Relaxed structures: Cu2PI

Hydrostatic pressure was applied to Cu2PI. The atoms and the lattice relaxed at each pressure.

Cu2PI (P-6m2), at 1.5 GPa, relaxed in PBE+D3(BJ) (GPAW):
{"group": "P-6m2", "cell": {"a": 4.036, "c": 18.209}, "sites": [["Cu", "1d", "1/3", "2/3", 0.5], ["Cu", "1e", "2/3", "1/3", 0], ["Cu", "2h", "1/3", "2/3", 0.1249], ["Cu", "2i", "2/3", "1/3", 0.3539], ["I", "1f", "2/3", "1/3", 0.5], ["I", "2g", 0, 0, 0.3017], ["P", "1c", "1/3", "2/3", 0], ["P", "2g", 0, 0, 0.1358]]}

Cu2PI (P-6m2), at 3 GPa, relaxed in PBE+D3(BJ) (GPAW):
{"group": "P-6m2", "cell": {"a": 4.013, "c": 17.936}, "sites": [["Cu", "1d", "1/3", "2/3", 0.5], ["Cu", "1e", "2/3", "1/3", 0], ["Cu", "2h", "1/3", "2/3", 0.1264], ["Cu", "2i", "2/3", "1/3", 0.3535], ["I", "1f", "2/3", "1/3", 0.5], ["I", "2g", 0, 0, 0.3003], ["P", "1c", "1/3", "2/3", 0], ["P", "2g", 0, 0, 0.1374]]}

Cu2PI (P-6m2), at 6 GPa, relaxed in PBE+D3(BJ) (GPAW):
{"group": "P-6m2", "cell": {"a": 3.973, "c": 17.53}, "sites": [["Cu", "1d", "1/3", "2/3", 0.5], ["Cu", "1e", "2/3", "1/3", 0], ["Cu", "2h", "1/3", "2/3", 0.1285], ["Cu", "2i", "2/3", "1/3", 0.353], ["I", "1f", "2/3", "1/3", 0.5], ["I", "2g", 0, 0, 0.2988], ["P", "1c", "1/3", "2/3", 0], ["P", "2g", 0, 0, 0.139]]}
